Relaxed structures: TaMnCoGa

In TaMnCoGa, a fraction x of the Ta atoms was replaced by Nb. Every composition used one cell of 12 atoms with 3 of these sites, and the atoms and the lattice relaxed.

TaMnCoGa (F-43m), relaxed in PBEsol (our DFT code):
{"group": "F-43m", "cell": {"a": 5.871}, "sites": [["Co", "4c", 0.25, 0.25, 0.25], ["Ga", "4a", 0, 0, 0], ["Mn", "4d", 0.25, 0.25, 0.75], ["Ta", "4b", 0, 0, 0.5]]}

TaMnCoGa (F-43m), relaxed in SG4 (VASP):
{"group": "F-43m", "cell": {"a": 5.878}, "sites": [["Co", "4d", 0.25, 0.25, 0.75], ["Ga", "4b", 0, 0, 0.5], ["Mn", "4c", 0.25, 0.25, 0.25], ["Ta", "4a", 0, 0, 0]]}

TaMnCoGa (F-43m), relaxed in HSE06 (our DFT code):
{"group": "F-43m", "cell": {"a": 5.885}, "sites": [["Co", "4d", 0.25, 0.25, 0.75], ["Ga", "4b", 0, 0, 0.5], ["Mn", "4c", 0.25, 0.25, 0.25], ["Ta", "4a", 0, 0, 0]]}

Ta2NbMn3Co3Ga3 (Imm2), relaxed in SG4 (VASP):
{"group": "Imm2", "cell": {"a": 4.156, "b": 12.469, "c": 5.877}, "sites": [["Co", "2b", 0, 0.5, 0.249], ["Co", "4d", 0, 0.167, 0.2505], ["Ga", "2a", 0, 0, 0.4996], ["Ga", "4d", 0, 0.3335, 0.5002], ["Mn", "2b", 0, 0.5, 0.7495], ["Mn", "4d", 0, 0.1665, 0.7503], ["Nb", "2a", 0, 0, 0.9999], ["Ta", "4d", 0, 0.3333, 0]]}

Ta2NbMn3Co3Ga3 (Imm2), relaxed in r2SCAN (our DFT code):
{"group": "Imm2", "cell": {"a": 4.17, "b": 12.51, "c": 5.897}, "sites": [["Co", "2b", 0, 0.5, 0.7513], ["Co", "4d", 0, 0.1671, 0.7494], ["Ga", "2a", 0, 0, 0.5004], ["Ga", "4d", 0, 0.3333, 0.4998], ["Mn", "2b", 0, 0.5, 0.2501], ["Mn", "4d", 0, 0.1666, 0.2499], ["Nb", "2a", 0, 0, 0.0001], ["Ta", "4d", 0, 0.3333, 0]]}

Ta2NbMn3Co3Ga3 (Imm2), relaxed in HSE06 (our DFT code):
{"group": "Imm2", "cell": {"a": 4.162, "b": 12.486, "c": 5.886}, "sites": [["Co", "2b", 0, 0.5, 0.7506], ["Co", "4d", 0, 0.1669, 0.7497], ["Ga", "2a", 0, 0, 0.5003], ["Ga", "4d", 0, 0.3334, 0.4998], ["Mn", "2b", 0, 0.5, 0.2504], ["Mn", "4d", 0, 0.1665, 0.2498], ["Nb", "2a", 0, 0, 0.0001], ["Ta", "4d", 0, 0.3333, 0]]}

TaNb2Mn3Co3Ga3 (Imm2), relaxed in SG4 (VASP):
{"group": "Imm2", "cell": {"a": 4.156, "b": 12.468, "c": 5.877}, "sites": [["Co", "2b", 0, 0.5, 0.2509], ["Co", "4d", 0, 0.1663, 0.2495], ["Ga", "2a", 0, 0, 0.5004], ["Ga", "4d", 0, 0.3332, 0.4998], ["Mn", "2b", 0, 0.5, 0.7505], ["Mn", "4d", 0, 0.1668, 0.7497], ["Nb", "4d", 0, 0.3334, 0.9999], ["Ta", "2a", 0, 0, 0.0001]]}

TaNb2Mn3Co3Ga3 (Imm2), relaxed in r2SCAN (our DFT code):
{"group": "Imm2", "cell": {"a": 4.172, "b": 12.516, "c": 5.9}, "sites": [["Co", "2a", 0, 0, 0.7487], ["Co", "4d", 0, 0.3338, 0.7506], ["Ga", "2b", 0, 0.5, 0.4996], ["Ga", "4d", 0, 0.1667, 0.5002], ["Mn", "2a", 0, 0, 0.2499], ["Mn", "4d", 0, 0.3333, 0.25], ["Nb", "4d", 0, 0.1666, 0.0001], ["Ta", "2b", 0, 0.5, 0.9999]]}

TaNb2Mn3Co3Ga3 (Imm2), relaxed in HSE06 (our DFT code):
{"group": "Imm2", "cell": {"a": 4.162, "b": 12.486, "c": 5.886}, "sites": [["Co", "2b", 0, 0.5, 0.2506], ["Co", "4d", 0, 0.1664, 0.2497], ["Ga", "2a", 0, 0, 0.5003], ["Ga", "4d", 0, 0.3333, 0.4998], ["Mn", "2b", 0, 0.5, 0.7504], ["Mn", "4d", 0, 0.1668, 0.7498], ["Nb", "4d", 0, "1/3", 0.9999], ["Ta", "2a", 0, 0, 0.0001]]}

NbMnCoGa (F-43m), relaxed in SG4 (VASP):
{"group": "F-43m", "cell": {"a": 5.876}, "sites": [["Co", "4c", 0.25, 0.25, 0.25], ["Ga", "4a", 0, 0, 0], ["Mn", "4d", 0.25, 0.25, 0.75], ["Nb", "4b", 0, 0, 0.5]]}

NbMnCoGa (F-43m), relaxed in HSE06 (our DFT code):
{"group": "F-43m", "cell": {"a": 5.886}, "sites": [["Co", "4d", 0.25, 0.25, 0.75], ["Ga", "4b", 0, 0, 0.5], ["Mn", "4c", 0.25, 0.25, 0.25], ["Nb", "4a", 0, 0, 0]]}
